Relaxed structures: Pb2HfNbO6

Shear strain was applied to Pb2HfNbO6 between [110] and [001]. The strain is the decrease of the right angle between them, in hundredths of a radian. Only the atoms relaxed in the strained cells.

Pb2HfNbO6 (P4/mmm), +2.25% shear strain between [110] and [001], relaxed in PBE (VASP):
{"group": "C2/m", "cell": {"a": 5.822, "b": 5.821, "c": 8.251, "beta": 91.29}, "sites": [["Hf", "2b", 0, 0.5, 0], ["Nb", "2d", 0, 0.5, 0.5], ["O", "4e", 0.25, 0.25, 0], ["O", "4f", 0.25, 0.25, 0.5], ["O", "4i", 0.0155, 0.5, 0.2539], ["Pb", "4i", 0.0256, 0, 0.7508]]}

Pb2HfNbO6 (P4/mmm), +4.5% shear strain between [110] and [001], relaxed in PBE (VASP):
{"group": "C2/m", "cell": {"a": 5.823, "b": 5.821, "c": 8.253, "beta": 92.58}, "sites": [["Hf", "2b", 0, 0.5, 0], ["Nb", "2d", 0, 0.5, 0.5], ["O", "4e", 0.25, 0.25, 0], ["O", "4f", 0.25, 0.25, 0.5], ["O", "4i", 0.0165, 0.5, 0.2542], ["Pb", "4i", 0.0201, 0, 0.7502]]}

Pb2HfNbO6 (P4/mmm), +6.75% shear strain between [110] and [001], relaxed in PBE (VASP):
{"group": "C2/m", "cell": {"a": 5.825, "b": 5.821, "c": 8.256, "beta": 93.87}, "sites": [["Hf", "2b", 0, 0.5, 0], ["Nb", "2d", 0, 0.5, 0.5], ["O", "4e", 0.25, 0.25, 0], ["O", "4f", 0.25, 0.25, 0.5], ["O", "4i", 0.0154, 0.5, 0.2546], ["Pb", "4i", 0.0114, 0, 0.75]]}
